Relaxed structures: Nb3Ru

One point defect at a time was put into Nb3Ru: H interstitial; C interstitial. The perfect cell has 32 atoms. Its lattice was held, and the atoms relaxed.

Nb3Ru (Fm-3m), relaxed in r2SCAN+rVV10:
{"group": "Fm-3m", "cell": {"a": 6.414}, "sites": [["Nb", "4a", 0, 0, 0], ["Nb", "8c", 0.25, 0.25, 0.25], ["Ru", "4b", 0, 0, 0.5]]}

A neutral H interstitial in Nb3Ru (Fm-3m), 32-atom cell, relaxed in r2SCAN:
33
Lattice="0 6.4306 6.4306 6.4306 0 6.4306 6.4306 6.4306 0" pbc="T T T"
Nb 3.209 3.211 0.002
Nb 1.566 1.599 1.557
Nb 4.826 4.827 1.607
H 2.551 1.717 3.215
Ru 3.253 3.303 3.215
Ru 6.413 6.414 3.215
Nb 6.428 9.642 3.215
Nb 4.829 1.602 4.833
Nb 1.604 4.827 4.827
Nb 4.826 4.827 4.824
Nb 8.036 4.813 4.824
Nb 4.812 8.034 4.822
Nb 7.996 8.03 4.873
Ru 6.421 3.215 6.422
Ru 3.211 6.423 6.423
Nb 6.419 6.423 6.438
Ru 9.642 6.423 6.438
Ru 6.421 9.646 6.439
Nb 9.64 9.641 6.429
Nb 4.827 4.81 8.03
Nb 8.035 4.827 8.034
Nb 4.829 8.033 8.029
Nb 8.033 8.033 8.045
Nb 11.243 8.034 8.039
Nb 8.036 11.244 8.037
Ru 6.43 6.423 9.646
Nb 9.645 6.434 9.646
Nb 6.431 9.64 9.646
Ru 9.647 9.641 9.646
Nb 9.654 12.816 9.646
Nb 8.033 8.033 11.246
Nb 11.258 11.241 11.262
Nb 12.85 12.854 12.854

A neutral H interstitial in Nb3Ru (Fm-3m), 32-atom cell, relaxed in PBEsol:
33
Lattice="0 6.3815 6.3815 6.3815 0 6.3815 6.3815 6.3815 0" pbc="T T T"
Nb 3.185 3.186 0.002
Nb 1.554 1.587 1.545
Nb 4.79 4.791 1.593
H 2.537 1.701 3.191
Ru 3.23 3.284 3.191
Ru 6.365 6.366 3.191
Nb 6.38 9.568 3.191
Nb 4.789 1.59 4.794
Nb 1.592 4.79 4.79
Nb 4.79 4.791 4.789
Nb 7.975 4.776 4.788
Nb 4.776 7.973 4.786
Nb 7.935 7.968 4.836
Ru 6.371 3.192 6.373
Ru 3.186 6.373 6.375
Nb 6.369 6.374 6.389
Ru 9.568 6.373 6.388
Ru 6.371 9.574 6.39
Nb 9.566 9.568 6.38
Nb 4.79 4.772 7.969
Nb 7.973 4.79 7.973
Nb 4.789 7.972 7.969
Nb 7.97 7.972 7.983
Nb 11.157 7.973 7.977
Nb 7.975 11.158 7.975
Ru 6.38 6.374 9.572
Nb 9.572 6.385 9.572
Nb 6.381 9.567 9.572
Ru 9.573 9.567 9.572
Nb 9.582 12.711 9.572
Nb 7.97 7.972 11.161
Nb 11.172 11.154 11.176
Nb 12.751 12.755 12.755

A neutral H interstitial in Nb3Ru (Fm-3m), 32-atom cell, relaxed in r2SCAN+rVV10:
33
Lattice="0 6.4137 6.4137 6.4137 0 6.4137 6.4137 6.4137 0" pbc="T T T"
Nb 3.201 3.202 0.002
Nb 1.562 1.595 1.553
Nb 4.813 4.815 1.602
H 2.545 1.711 3.207
Ru 3.244 3.294 3.207
Ru 6.397 6.398 3.207
Nb 6.412 9.617 3.207
Nb 4.816 1.598 4.819
Nb 1.6 4.814 4.814
Nb 4.813 4.815 4.812
Nb 8.015 4.801 4.812
Nb 4.8 8.013 4.81
Nb 7.975 8.009 4.861
Ru 6.404 3.207 6.405
Ru 3.202 6.406 6.407
Nb 6.402 6.406 6.421
Ru 9.616 6.406 6.421
Ru 6.404 9.621 6.422
Nb 9.614 9.616 6.412
Nb 4.814 4.797 8.009
Nb 8.014 4.814 8.013
Nb 4.816 8.012 8.008
Nb 8.011 8.012 8.024
Nb 11.213 8.013 8.018
Nb 8.015 11.215 8.016
Ru 6.413 6.406 9.621
Nb 9.62 6.417 9.621
Nb 6.414 9.615 9.621
Ru 9.622 9.615 9.621
Nb 9.629 12.781 9.621
Nb 8.011 8.012 11.217
Nb 11.228 11.211 11.232
Nb 12.816 12.82 12.82

A neutral C interstitial in Nb3Ru (Fm-3m), 32-atom cell, relaxed in r2SCAN:
{"group": "I4mm", "cell": {"a": 9.094, "c": 12.861}, "sites": [["C", "2a", 0, 0, 0.6326], ["Nb", "2a", 0, 0, 0.0081], ["Nb", "2a", 0, 0, 0.4782], ["Nb", "4b", 0, 0.5, 0.0025], ["Nb", "8c", 0.2486, 0.2486, 0.7516], ["Nb", "8d", 0, 0.2466, 0.6255], ["Nb", "8d", 0, 0.2517, 0.127], ["Nb", "8d", 0, 0.2524, 0.8806], ["Nb", "8d", 0, 0.2561, 0.3729], ["Ru", "2a", 0, 0, 0.2491], ["Ru", "2a", 0, 0, 0.7794], ["Ru", "4b", 0, 0.5, 0.2519], ["Ru", "8c", 0.2499, 0.2499, 0.0002]]}

A neutral C interstitial in Nb3Ru (Fm-3m), 32-atom cell, relaxed in PBEsol:
{"group": "I4mm", "cell": {"a": 9.025, "c": 12.763}, "sites": [["C", "2a", 0, 0, 0.6327], ["Nb", "2a", 0, 0, 0.0081], ["Nb", "2a", 0, 0, 0.4775], ["Nb", "4b", 0, 0.5, 0.0025], ["Nb", "8c", 0.2485, 0.2485, 0.7517], ["Nb", "8d", 0, 0.2462, 0.6255], ["Nb", "8d", 0, 0.2518, 0.127], ["Nb", "8d", 0, 0.2529, 0.8806], ["Nb", "8d", 0, 0.2559, 0.3728], ["Ru", "2a", 0, 0, 0.2489], ["Ru", "2a", 0, 0, 0.78], ["Ru", "4b", 0, 0.5, 0.2518], ["Ru", "8c", 0.25, 0.25, 0.5003]]}

A neutral C interstitial in Nb3Ru (Fm-3m), 32-atom cell, relaxed in r2SCAN+rVV10:
{"group": "I4mm", "cell": {"a": 9.07, "c": 12.827}, "sites": [["C", "2a", 0, 0, 0.6325], ["Nb", "2a", 0, 0, 0.0081], ["Nb", "2a", 0, 0, 0.478], ["Nb", "4b", 0, 0.5, 0.0025], ["Nb", "8c", 0.2485, 0.2485, 0.7516], ["Nb", "8d", 0, 0.2467, 0.6255], ["Nb", "8d", 0, 0.2517, 0.127], ["Nb", "8d", 0, 0.2525, 0.8806], ["Nb", "8d", 0, 0.256, 0.3729], ["Ru", "2a", 0, 0, 0.2491], ["Ru", "2a", 0, 0, 0.7795], ["Ru", "4b", 0, 0.5, 0.2518], ["Ru", "8c", 0.2499, 0.2499, 0.0003]]}
